Relaxed structures from a DFT study of Zn on Ge's site in GeSe (Pnma)

They can include metastable forms and reference structures, such as a clean host or a free molecule. Learned potentials proposed many of the starting structures, and made any amorphous part.

A periodic cell (Ge23Se24Zn, charge -2), relaxed in DD-RSH-CAM:
48
Lattice="0 -3.7969 -9.0978 0 -11.3908 0 -10.9665 0 -4.5489" pbc="T T T"
Ge -9.735 -10.381 -13.005
Ge -9.726 -6.621 -13
Zn -10.037 -14.192 -12.944
Se -9.381 -12.236 -11.349
Se -9.246 -8.498 -11.344
Se -9.35 -4.763 -11.348
Ge -6.906 -12.273 -10.89
Ge -6.872 -4.671 -10.902
Ge -6.733 -8.483 -10.807
Se -7.159 -2.79 -9.197
Se -3.433 -12.467 -9.079
Se -7.077 -10.395 -9.136
Se -3.728 -8.603 -9.094
Se -7.044 -6.569 -9.147
Se -3.383 -4.74 -9.019
Ge -9.59 -10.389 -8.726
Ge -9.554 -6.582 -8.744
Ge -9.644 -2.81 -8.672
Ge -3.996 -10.586 -7.472
Ge -3.992 -6.631 -7.431
Ge -4.008 -2.912 -7.407
Se -9.336 -12.29 -6.994
Se -9.298 -8.486 -7.017
Se -9.314 -4.7 -6.993
Se -1.615 -10.484 -6.671
Se -1.627 -6.695 -6.619
Se -1.643 -2.928 -6.52
Ge -6.867 -4.67 -6.27
Ge -6.887 -12.197 -6.212
Ge -6.875 -8.521 -6.221
Ge -1.421 -8.576 -4.96
Ge -1.377 -12.391 -4.945
Ge -1.487 -4.808 -4.692
Se -7.497 -10.373 -4.614
Se -7.27 -6.583 -4.604
Se -4.017 -4.854 -4.592
Se -7.259 -2.771 -4.599
Se -3.876 -12.349 -4.483
Se -3.917 -8.656 -4.465
Ge -4.184 -2.947 -2.877
Ge -4.205 -6.723 -2.821
Ge -4.081 -10.532 -2.698
Se -1.499 -10.458 -2.361
Se -1.73 -6.674 -2.375
Se -1.73 -2.934 -2.421
Ge -1.31 -4.773 -0.759
Ge -0.878 -8.771 -0.632
Ge -0.746 -0.689 -0.617
